Relaxed structures: CdZn7O8

Biaxial strain was applied to CdZn7O8 in the (11-20) plane. Positive strain is tensile. Indices refer to the conventional cell of the ordered crystal (P3m1). The atoms and the rest of the lattice relaxed, so that the only stress is the imposed one.

CdZn7O8 (P3m1), relaxed in HSE06 (VASP):
{"group": "P3m1", "cell": {"a": 3.291, "c": 21.399}, "sites": [["Cd", "1b", "1/3", "2/3", 0.5025], ["O", "1b", "1/3", "2/3", 0.093], ["O", "1b", "1/3", "2/3", 0.3361], ["O", "1b", "1/3", "2/3", 0.6064], ["O", "1b", "1/3", "2/3", 0.8498], ["O", "1c", "2/3", "1/3", 0.2146], ["O", "1c", "2/3", "1/3", 0.4569], ["O", "1c", "2/3", "1/3", 0.7282], ["O", "1c", "2/3", "1/3", 0.9714], ["Zn", "1b", "1/3", "2/3", 0.0003], ["Zn", "1b", "1/3", "2/3", 0.2434], ["Zn", "1b", "1/3", "2/3", 0.757], ["Zn", "1c", "2/3", "1/3", 0.1219], ["Zn", "1c", "2/3", "1/3", 0.3648], ["Zn", "1c", "2/3", "1/3", 0.6354], ["Zn", "1c", "2/3", "1/3", 0.8787]]}

CdZn7O8 (P3m1), relaxed in PBEsol (GPAW):
{"group": "P3m1", "cell": {"a": 3.26, "c": 21.324}, "sites": [["Cd", "1b", "1/3", "2/3", 0.5035], ["O", "1b", "1/3", "2/3", 0.0928], ["O", "1b", "1/3", "2/3", 0.3359], ["O", "1b", "1/3", "2/3", 0.6065], ["O", "1b", "1/3", "2/3", 0.8496], ["O", "1c", "2/3", "1/3", 0.2143], ["O", "1c", "2/3", "1/3", 0.4563], ["O", "1c", "2/3", "1/3", 0.7281], ["O", "1c", "2/3", "1/3", 0.9712], ["Zn", "1b", "1/3", "2/3", 0.0003], ["Zn", "1b", "1/3", "2/3", 0.2436], ["Zn", "1b", "1/3", "2/3", 0.7572], ["Zn", "1c", "2/3", "1/3", 0.1219], ["Zn", "1c", "2/3", "1/3", 0.3651], ["Zn", "1c", "2/3", "1/3", 0.6356], ["Zn", "1c", "2/3", "1/3", 0.8788]]}

CdZn7O8 (P3m1), -2% biaxial strain in the (11-20) plane, relaxed in HSE06 (VASP):
{"group": "Cm", "cell": {"a": 5.586, "b": 3.367, "c": 20.973, "beta": 90.0}, "sites": [["Cd", "2a", 0.3283, 0, 0.5021], ["O", "2a", 0.1706, 0.5, 0.2152], ["O", "2a", 0.171, 0.5, 0.4573], ["O", "2a", 0.1719, 0.5, 0.9721], ["O", "2a", 0.1732, 0.5, 0.7291], ["O", "2a", 0.3265, 0, 0.3367], ["O", "2a", 0.3279, 0, 0.0936], ["O", "2a", 0.3294, 0, 0.8506], ["O", "2a", 0.3307, 0, 0.6074], ["Zn", "2a", 0.1669, 0.5, 0.3639], ["Zn", "2a", 0.1684, 0.5, 0.1211], ["Zn", "2a", 0.17, 0.5, 0.878], ["Zn", "2a", 0.171, 0.5, 0.635], ["Zn", "2a", 0.3301, 0, 0.2426], ["Zn", "2a", 0.3314, 0, 0.9995], ["Zn", "2a", 0.3326, 0, 0.7565]]}

CdZn7O8 (P3m1), -2% biaxial strain in the (11-20) plane, relaxed in PBEsol (GPAW):
{"group": "Cm", "cell": {"a": 5.533, "b": 3.341, "c": 20.897, "beta": 90.0}, "sites": [["Cd", "2a", 0.3278, 0, 0.503], ["O", "2a", 0.1709, 0.5, 0.215], ["O", "2a", 0.1713, 0.5, 0.4567], ["O", "2a", 0.1726, 0.5, 0.972], ["O", "2a", 0.1743, 0.5, 0.729], ["O", "2a", 0.3256, 0, 0.3365], ["O", "2a", 0.3272, 0, 0.0935], ["O", "2a", 0.3289, 0, 0.8505], ["O", "2a", 0.3307, 0, 0.6076], ["Zn", "2a", 0.1666, 0.5, 0.364], ["Zn", "2a", 0.1683, 0.5, 0.1211], ["Zn", "2a", 0.1701, 0.5, 0.878], ["Zn", "2a", 0.1716, 0.5, 0.6351], ["Zn", "2a", 0.3297, 0, 0.2426], ["Zn", "2a", 0.3314, 0, 0.9996], ["Zn", "2a", 0.3331, 0, 0.7565]]}

CdZn7O8 (P3m1), -2% biaxial strain in the (11-20) plane, relaxed in r2SCAN (VASP):
{"group": "Cm", "cell": {"a": 5.555, "b": 3.354, "c": 20.948, "beta": 90.0}, "sites": [["Cd", "2a", 0.328, 0, 0.5028], ["O", "2a", 0.1671, 0.5, 0.2147], ["O", "2a", 0.1711, 0.5, 0.9722], ["O", "2a", 0.1715, 0.5, 0.4562], ["O", "2a", 0.1761, 0.5, 0.7294], ["O", "2a", 0.325, 0, 0.0934], ["O", "2a", 0.3254, 0, 0.3362], ["O", "2a", 0.3305, 0, 0.8507], ["O", "2a", 0.3345, 0, 0.6082], ["Zn", "2a", 0.1663, 0.5, 0.1207], ["Zn", "2a", 0.1667, 0.5, 0.3635], ["Zn", "2a", 0.1718, 0.5, 0.8784], ["Zn", "2a", 0.1756, 0.5, 0.6355], ["Zn", "2a", 0.3256, 0, 0.2424], ["Zn", "2a", 0.3299, 0, 0.9995], ["Zn", "2a", 0.3349, 0, 0.7568]]}

CdZn7O8 (P3m1), -1% biaxial strain in the (11-20) plane, relaxed in HSE06 (VASP):
{"group": "Cm", "cell": {"a": 5.643, "b": 3.328, "c": 21.187, "beta": 90.0}, "sites": [["Cd", "2a", 0.331, 0, 0.5024], ["O", "2a", 0.1685, 0.5, 0.2148], ["O", "2a", 0.1688, 0.5, 0.4571], ["O", "2a", 0.1692, 0.5, 0.9717], ["O", "2a", 0.1696, 0.5, 0.7286], ["O", "2a", 0.3304, 0, 0.3364], ["O", "2a", 0.3309, 0, 0.0933], ["O", "2a", 0.3316, 0, 0.8501], ["O", "2a", 0.3318, 0, 0.6069], ["Zn", "2a", 0.1671, 0.5, 0.3644], ["Zn", "2a", 0.1676, 0.5, 0.1215], ["Zn", "2a", 0.1683, 0.5, 0.8784], ["Zn", "2a", 0.1684, 0.5, 0.6353], ["Zn", "2a", 0.3317, 0, 0.243], ["Zn", "2a", 0.3324, 0, 0.9999], ["Zn", "2a", 0.3328, 0, 0.7568]]}

CdZn7O8 (P3m1), -1% biaxial strain in the (11-20) plane, relaxed in PBEsol (GPAW):
{"group": "Cm", "cell": {"a": 5.589, "b": 3.299, "c": 21.111, "beta": 90.0}, "sites": [["Cd", "2a", 0.3308, 0, 0.5032], ["O", "2a", 0.1688, 0.5, 0.2146], ["O", "2a", 0.1689, 0.5, 0.4565], ["O", "2a", 0.1695, 0.5, 0.9716], ["O", "2a", 0.1702, 0.5, 0.7285], ["O", "2a", 0.3298, 0, 0.3362], ["O", "2a", 0.3304, 0, 0.0931], ["O", "2a", 0.3312, 0, 0.85], ["O", "2a", 0.3319, 0, 0.6071], ["Zn", "2a", 0.1668, 0.5, 0.3646], ["Zn", "2a", 0.1676, 0.5, 0.1215], ["Zn", "2a", 0.1683, 0.5, 0.8784], ["Zn", "2a", 0.1689, 0.5, 0.6354], ["Zn", "2a", 0.3316, 0, 0.2431], ["Zn", "2a", 0.3324, 0, 0], ["Zn", "2a", 0.3331, 0, 0.7569]]}

CdZn7O8 (P3m1), -1% biaxial strain in the (11-20) plane, relaxed in r2SCAN (VASP):
{"group": "Cm", "cell": {"a": 5.611, "b": 3.312, "c": 21.162, "beta": 90.0}, "sites": [["Cd", "2a", 0.3281, 0, 0.503], ["O", "2a", 0.1646, 0.5, 0.2143], ["O", "2a", 0.1664, 0.5, 0.4559], ["O", "2a", 0.1717, 0.5, 0.972], ["O", "2a", 0.1737, 0.5, 0.7289], ["O", "2a", 0.326, 0, 0.3357], ["O", "2a", 0.328, 0, 0.0932], ["O", "2a", 0.3346, 0, 0.8504], ["O", "2a", 0.3355, 0, 0.6076], ["Zn", "2a", 0.1629, 0.5, 0.364], ["Zn", "2a", 0.165, 0.5, 0.1212], ["Zn", "2a", 0.1718, 0.5, 0.8788], ["Zn", "2a", 0.1726, 0.5, 0.6357], ["Zn", "2a", 0.3274, 0, 0.2426], ["Zn", "2a", 0.3349, 0, 0.0002], ["Zn", "2a", 0.3367, 0, 0.7572]]}

CdZn7O8 (P3m1), +1% biaxial strain in the (11-20) plane, relaxed in HSE06 (VASP):
{"group": "Cm", "cell": {"a": 5.757, "b": 3.256, "c": 21.615, "beta": 90.0}, "sites": [["Cd", "2a", 0.1649, 0.5, 0.4973], ["O", "2a", 0.164, 0.5, 0.664], ["O", "2a", 0.1643, 0.5, 0.9073], ["O", "2a", 0.165, 0.5, 0.1506], ["O", "2a", 0.1653, 0.5, 0.3941], ["O", "2a", 0.3349, 0, 0.7856], ["O", "2a", 0.3355, 0, 0.0289], ["O", "2a", 0.3356, 0, 0.5432], ["O", "2a", 0.3359, 0, 0.2722], ["Zn", "2a", 0.165, 0.5, 0.7561], ["Zn", "2a", 0.1657, 0.5, 0.9994], ["Zn", "2a", 0.1661, 0.5, 0.2427], ["Zn", "2a", 0.3338, 0, 0.6347], ["Zn", "2a", 0.3341, 0, 0.8778], ["Zn", "2a", 0.3348, 0, 0.1211], ["Zn", "2a", 0.335, 0, 0.3644]]}

CdZn7O8 (P3m1), +1% biaxial strain in the (11-20) plane, relaxed in PBEsol (GPAW):
{"group": "Cm", "cell": {"a": 5.702, "b": 3.222, "c": 21.537, "beta": 90.0}, "sites": [["Cd", "2a", 0.1646, 0.5, 0.4964], ["O", "2a", 0.1638, 0.5, 0.6643], ["O", "2a", 0.1642, 0.5, 0.9075], ["O", "2a", 0.1646, 0.5, 0.1508], ["O", "2a", 0.165, 0.5, 0.3939], ["O", "2a", 0.3354, 0, 0.7859], ["O", "2a", 0.3356, 0, 0.5438], ["O", "2a", 0.3358, 0, 0.0292], ["O", "2a", 0.3361, 0, 0.2724], ["Zn", "2a", 0.1653, 0.5, 0.756], ["Zn", "2a", 0.1656, 0.5, 0.9993], ["Zn", "2a", 0.166, 0.5, 0.2426], ["Zn", "2a", 0.3339, 0, 0.6344], ["Zn", "2a", 0.3344, 0, 0.8777], ["Zn", "2a", 0.3347, 0, 0.1209], ["Zn", "2a", 0.335, 0, 0.3642]]}

CdZn7O8 (P3m1), +1% biaxial strain in the (11-20) plane, relaxed in r2SCAN (VASP):
{"group": "Cm", "cell": {"a": 5.725, "b": 3.235, "c": 21.589, "beta": 90.0}, "sites": [["Cd", "2a", 0.1629, 0.5, 0.4964], ["O", "2a", 0.1615, 0.5, 0.6647], ["O", "2a", 0.1632, 0.5, 0.9077], ["O", "2a", 0.1634, 0.5, 0.3932], ["O", "2a", 0.1666, 0.5, 0.1504], ["O", "2a", 0.3338, 0, 0.5443], ["O", "2a", 0.3363, 0, 0.7863], ["O", "2a", 0.3373, 0, 0.029], ["O", "2a", 0.3385, 0, 0.2718], ["Zn", "2a", 0.1667, 0.5, 0.7565], ["Zn", "2a", 0.1674, 0.5, 0.9994], ["Zn", "2a", 0.1688, 0.5, 0.2421], ["Zn", "2a", 0.3311, 0, 0.6349], ["Zn", "2a", 0.3329, 0, 0.8781], ["Zn", "2a", 0.333, 0, 0.3636], ["Zn", "2a", 0.3366, 0, 0.1207]]}

CdZn7O8 (P3m1), +2% biaxial strain in the (11-20) plane, relaxed in HSE06 (VASP):
{"group": "Cm", "cell": {"a": 5.814, "b": 3.224, "c": 21.829, "beta": 90.0}, "sites": [["Cd", "2a", 0.1629, 0.5, 0.4971], ["O", "2a", 0.1622, 0.5, 0.6643], ["O", "2a", 0.1627, 0.5, 0.1508], ["O", "2a", 0.1629, 0.5, 0.9076], ["O", "2a", 0.1639, 0.5, 0.3944], ["O", "2a", 0.3372, 0, 0.7859], ["O", "2a", 0.3372, 0, 0.5433], ["O", "2a", 0.3372, 0, 0.0292], ["O", "2a", 0.3376, 0, 0.2725], ["Zn", "2a", 0.1646, 0.5, 0.7559], ["Zn", "2a", 0.1647, 0.5, 0.9992], ["Zn", "2a", 0.165, 0.5, 0.2425], ["Zn", "2a", 0.3347, 0, 0.6343], ["Zn", "2a", 0.3353, 0, 0.1208], ["Zn", "2a", 0.3355, 0, 0.8775], ["Zn", "2a", 0.3363, 0, 0.3641]]}

CdZn7O8 (P3m1), +2% biaxial strain in the (11-20) plane, relaxed in PBEsol (GPAW):
{"group": "Cm", "cell": {"a": 5.759, "b": 3.186, "c": 21.75, "beta": 90.0}, "sites": [["Cd", "2a", 0.1627, 0.5, 0.4963], ["O", "2a", 0.1615, 0.5, 0.6645], ["O", "2a", 0.1621, 0.5, 0.9078], ["O", "2a", 0.1627, 0.5, 0.1511], ["O", "2a", 0.1634, 0.5, 0.3944], ["O", "2a", 0.3373, 0, 0.7861], ["O", "2a", 0.3377, 0, 0.5439], ["O", "2a", 0.3379, 0, 0.0295], ["O", "2a", 0.3385, 0, 0.2728], ["Zn", "2a", 0.1641, 0.5, 0.7556], ["Zn", "2a", 0.1647, 0.5, 0.999], ["Zn", "2a", 0.1653, 0.5, 0.2424], ["Zn", "2a", 0.3346, 0, 0.634], ["Zn", "2a", 0.3353, 0, 0.8773], ["Zn", "2a", 0.3359, 0, 0.1207], ["Zn", "2a", 0.3364, 0, 0.364]]}

CdZn7O8 (P3m1), +2% biaxial strain in the (11-20) plane, relaxed in r2SCAN (VASP):
{"group": "Cm", "cell": {"a": 5.781, "b": 3.2, "c": 21.803, "beta": 90.0}, "sites": [["Cd", "2a", 0.16, 0.5, 0.4964], ["O", "2a", 0.1571, 0.5, 0.6651], ["O", "2a", 0.1586, 0.5, 0.908], ["O", "2a", 0.1671, 0.5, 0.3936], ["O", "2a", 0.1679, 0.5, 0.1505], ["O", "2a", 0.3322, 0, 0.7867], ["O", "2a", 0.3349, 0, 0.5445], ["O", "2a", 0.34, 0, 0.0291], ["O", "2a", 0.343, 0, 0.2721], ["Zn", "2a", 0.1589, 0.5, 0.7563], ["Zn", "2a", 0.167, 0.5, 0.9991], ["Zn", "2a", 0.17, 0.5, 0.2418], ["Zn", "2a", 0.3301, 0, 0.6347], ["Zn", "2a", 0.3314, 0, 0.8779], ["Zn", "2a", 0.3402, 0, 0.3634], ["Zn", "2a", 0.3413, 0, 0.1202]]}

CdZn7O8 (P3m1), +2% biaxial strain in the (11-20) plane, other dimensions held, relaxed in HSE06 (VASP):
{"group": "Cm", "cell": {"a": 5.814, "b": 3.291, "c": 21.829, "beta": 90.0}, "sites": [["Cd", "2a", 0.1649, 0.5, 0.4977], ["O", "2a", 0.1646, 0.5, 0.9073], ["O", "2a", 0.1647, 0.5, 0.664], ["O", "2a", 0.1649, 0.5, 0.1506], ["O", "2a", 0.1652, 0.5, 0.3941], ["O", "2a", 0.3351, 0, 0.7857], ["O", "2a", 0.3353, 0, 0.0289], ["O", "2a", 0.3353, 0, 0.5429], ["O", "2a", 0.3355, 0, 0.2722], ["Zn", "2a", 0.1657, 0.5, 0.7561], ["Zn", "2a", 0.1658, 0.5, 0.9994], ["Zn", "2a", 0.1661, 0.5, 0.2427], ["Zn", "2a", 0.334, 0, 0.8778], ["Zn", "2a", 0.3341, 0, 0.6345], ["Zn", "2a", 0.3343, 0, 0.1211], ["Zn", "2a", 0.3346, 0, 0.3643]]}

CdZn7O8 (P3m1), +2% biaxial strain in the (11-20) plane, other dimensions held, relaxed in PBEsol (GPAW):
{"group": "Cm", "cell": {"a": 5.759, "b": 3.26, "c": 21.75, "beta": 90.0}, "sites": [["Cd", "2a", 0.1649, 0.5, 0.4969], ["O", "2a", 0.1644, 0.5, 0.6642], ["O", "2a", 0.1646, 0.5, 0.9075], ["O", "2a", 0.1647, 0.5, 0.1508], ["O", "2a", 0.165, 0.5, 0.3941], ["O", "2a", 0.3353, 0, 0.7858], ["O", "2a", 0.3354, 0, 0.0291], ["O", "2a", 0.3355, 0, 0.5436], ["O", "2a", 0.3356, 0, 0.2724], ["Zn", "2a", 0.1657, 0.5, 0.7559], ["Zn", "2a", 0.1658, 0.5, 0.9993], ["Zn", "2a", 0.166, 0.5, 0.2427], ["Zn", "2a", 0.334, 0, 0.6343], ["Zn", "2a", 0.3342, 0, 0.8776], ["Zn", "2a", 0.3344, 0, 0.121], ["Zn", "2a", 0.3345, 0, 0.3643]]}

CdZn7O8 (P3m1), +2% biaxial strain in the (11-20) plane, other dimensions held, relaxed in r2SCAN (VASP):
{"group": "Cm", "cell": {"a": 5.781, "b": 3.272, "c": 21.803, "beta": 90.0}, "sites": [["Cd", "2a", 0.1641, 0.5, 0.4969], ["O", "2a", 0.1624, 0.5, 0.6646], ["O", "2a", 0.164, 0.5, 0.9078], ["O", "2a", 0.1648, 0.5, 0.1503], ["O", "2a", 0.1654, 0.5, 0.3932], ["O", "2a", 0.3347, 0, 0.544], ["O", "2a", 0.3355, 0, 0.7863], ["O", "2a", 0.3364, 0, 0.029], ["O", "2a", 0.3376, 0, 0.2718], ["Zn", "2a", 0.1661, 0.5, 0.7565], ["Zn", "2a", 0.167, 0.5, 0.9996], ["Zn", "2a", 0.1683, 0.5, 0.2421], ["Zn", "2a", 0.3316, 0, 0.6348], ["Zn", "2a", 0.3333, 0, 0.8782], ["Zn", "2a", 0.334, 0, 0.1207], ["Zn", "2a", 0.3348, 0, 0.3636]]}
